Relaxed structures: CoNi2Si6

In CoNi2Si6, every Ni atom was replaced by Pd, Ir or Pt. Each began in the structure of CoNi2Si6, and the atoms and the lattice relaxed within its symmetry.

CoNi2Si6 (Immm), relaxed in PBE (GPAW):
{"group": "Immm", "cell": {"a": 3.824, "b": 5.409, "c": 11.453}, "sites": [["Co", "2a", 0, 0, 0], ["Ni", "4i", 0, 0, 0.3327], ["Si", "4h", 0, 0.2532, 0.5], ["Si", "8l", 0, 0.2491, 0.1651]]}

CoPd2Si6 (Immm), relaxed in PBE (GPAW):
{"group": "Immm", "cell": {"a": 3.907, "b": 5.861, "c": 11.841}, "sites": [["Co", "2a", 0, 0, 0], ["Pd", "4i", 0, 0, 0.3357], ["Si", "4h", 0, 0.2749, 0.5], ["Si", "8l", 0, 0.2345, 0.1585]]}

CoPt2Si6 (Immm), relaxed in PBE (GPAW):
{"group": "Immm", "cell": {"a": 3.949, "b": 5.784, "c": 11.944}, "sites": [["Co", "2a", 0, 0, 0], ["Pt", "4i", 0, 0, 0.3347], ["Si", "4h", 0, 0.2743, 0.5], ["Si", "8l", 0, 0.2357, 0.1576]]}

CoPt2Si6 (Immm), relaxed in r2SCAN (VASP):
{"group": "Immm", "cell": {"a": 3.895, "b": 5.734, "c": 11.827}, "sites": [["Co", "2a", 0, 0, 0], ["Pt", "4i", 0, 0, 0.3347], ["Si", "4h", 0, 0.2743, 0.5], ["Si", "8l", 0, 0.2342, 0.1572]]}

CoPt2Si6 (Immm), held on the lattice of CoNi2Si6, relaxed in PBE (GPAW):
{"group": "Immm", "cell": {"a": 3.824, "b": 5.409, "c": 11.454}, "sites": [["Co", "2a", 0, 0, 0], ["Pt", "4i", 0, 0, 0.3345], ["Si", "4h", 0, 0.2742, 0.5], ["Si", "8l", 0, 0.2369, 0.1571]]}
